Hexagonal Ti2Cr3Si from first principles

The starting structure is Materials Project mp-1217151.

Method
VASP relaxed the atoms and the lattice in PBE, with PBE PAW potentials (Si, Ti_pv, Cr_pv), a 520 eV cutoff, Gaussian smearing of 0.1 eV and 7×7×3 k-points along the computed cell's own vectors. The spins are collinear and spin–orbit coupling is left out, so no moment has an orbital part. An atom's moment is the part within a sphere round it, so the atoms' moments needn't add up to the cell's.

Computing times, on virtual CPUs of a shared server
Method | k-points | Work | Runs | Total CPU time
PBE (VASP) | 7×7×3 | 1 cell of 12 atoms, relaxed | 5 | 2.1 h
A total includes any relaxation, mostly from another method's geometry, and further runs for band edges, spin states, other properties or references, whose cells and meshes can differ.

The PBE formation energy is against the pure elements, each relaxed by the same method, and has no fitted corrections. In a test on known compounds, such values lay typically 0.05 eV per atom from measured enthalpies, and over 0.18 in one case of ten. It doesn't show whether the crystal is stable against other compounds.

Results
Net spin moment of the 12-atom cell: PBE gives 0.00 μB
Formation energy: PBE gives −0.338 eV/atom
Volume: PBE gives 13.38 Å³ per atom

In PBE the state given has no atom with a moment of 0.1 μB or more, and no gap or one of under 0.1 eV. Its spins started with sizes of 3 μB on Cr. The crystal was first relaxed from a start with parallel spins, and two other patterns of signs were then tried at that geometry. Both ended with much the same moments as the first. An order that wasn't tried may lie lower. The relaxation kept the symmetry of the atoms and their starting spins. Any distortions of under 0.02 Å were then averaged out.

Structure
The crystal is hexagonal (P63/mmc). Its 12-atom cell in extended XYZ format, in Å:
12
Lattice="4.7923 0 0 -2.3961 4.1502 0 0 0 8.0737" pbc="T T T"
Si 0 0 0
Si 0 0 4.037
Ti 2.396 1.383 7.564
Ti 0 2.767 0.509
Ti 0 2.767 3.527
Ti 2.396 1.383 4.546
Cr 0 1.433 6.055
Cr 1.155 3.434 6.055
Cr -1.155 3.434 6.055
Cr 2.396 2.717 2.018
Cr 1.241 0.716 2.018
Cr 3.551 0.716 2.018

Spin moments in μB, in the same order of atoms:
PBE: 0.00 0.00 0.00 0.00 0.00 0.00 0.00 0.00 0.00 0.00 0.00 0.00